Relaxed structures: RbVBr3

In RbVBr3, every V atom was replaced by Nb or Ta. Each began in the structure of RbVBr3, and the atoms and the lattice relaxed within its symmetry.

RbNbBr3 (P63/mmc), unstable to distortion according to a learned potential, relaxed in r2SCAN (VASP):
{"group": "P6_3/mmc", "cell": {"a": 8.09, "c": 5.324}, "sites": [["Br", "6h", 0.1708, 0.3416, 0.25], ["Nb", "2a", 0, 0, 0], ["Rb", "2d", "1/3", "2/3", 0.75]]}

RbNbBr3 (P63/mmc), unstable to distortion according to a learned potential, relaxed in PBEsol (VASP):
{"group": "P6_3/mmc", "cell": {"a": 7.951, "c": 5.296}, "sites": [["Br", "6h", 0.1709, 0.3418, 0.25], ["Nb", "2a", 0, 0, 0], ["Rb", "2d", "1/3", "2/3", 0.75]]}

RbTaBr3 (P63/mmc), unstable to distortion according to a learned potential, relaxed in PBEsol (VASP):
{"group": "P6_3/mmc", "cell": {"a": 7.969, "c": 5.278}, "sites": [["Br", "6h", 0.1706, 0.3412, 0.25], ["Rb", "2d", "1/3", "2/3", 0.75], ["Ta", "2a", 0, 0, 0]]}

RbTaBr3 (P63/mmc), held on the lattice of RbVBr3, relaxed in r2SCAN (VASP):
{"group": "P6_3/mmc", "cell": {"a": 7.454, "c": 6.452}, "sites": [["Br", "6h", 0.1687, 0.3373, 0.25], ["Rb", "2d", "1/3", "2/3", 0.75], ["Ta", "2a", 0, 0, 0]]}

RbTaBr3 (P63/mmc), held on the lattice of RbVBr3, relaxed in PBEsol (VASP):
{"group": "P6_3/mmc", "cell": {"a": 7.309, "c": 6.362}, "sites": [["Br", "6h", 0.1697, 0.3393, 0.25], ["Rb", "2d", "1/3", "2/3", 0.75], ["Ta", "2a", 0, 0, 0]]}
